Crystal record: IrPdSi2 (Pmc21)

IrPdSi2 was modelled from PtPdSi2 (P21/m; itself made from PtSi by substitution) by rearranging the Pd and Pt atoms into a pattern of space group Pmc21, then replacing Pt by Ir.

Structure relaxed by LDA in the program VASP. Relaxed separately: the machine-learned potential PET-OMat-S.

Computing times, on virtual CPUs of a shared server
Method | k-points | One run
LDA (VASP) | 12×7×7 | 3.7 min on 1 CPU
rSCAN (VASP) | 12×7×7 | 2.5 min on 6 CPUs
PET-OMat-S | n/a | under 1 s on 1 CPU
One run is the wall time to compute the 8-atom cell from scratch, at fixed geometry with those k-points, plus any analysis of its bands, orbitals and charges, which differs between methods.

The density of states is a broadened average over interpolated bands, and can be 20% or more from the value at the Fermi level itself.

Property | Method and value
Formation energy (eV/atom) | LDA gives −0.716, PET-OMat-S gives −0.633
Volume per atom (Å³) | LDA gives 14.20, PET-OMat-S gives 14.76
Bulk modulus (GPa) | PET-OMat-S gives 177
Density of states at E_F (states/eV per atom) | LDA gives 0.20

It has no band gap in LDA, and the states at the Fermi level are mainly Ir d and Pd d.

At 0 K, PET-OMat-S finds no imaginary vibration in a supercell of 16 atoms.

Orthorhombic, Pmc21 (No. 26), with a = 3.470 Å, b = 6.035 Å, c = 5.423 Å
Si 2b (1/2, 0.165, 0.817), 2a (0, 0.321, 0.178)
Pd 2b (1/2, 0.446, 0.498)
Ir 2a (0, 0.053, 0.503)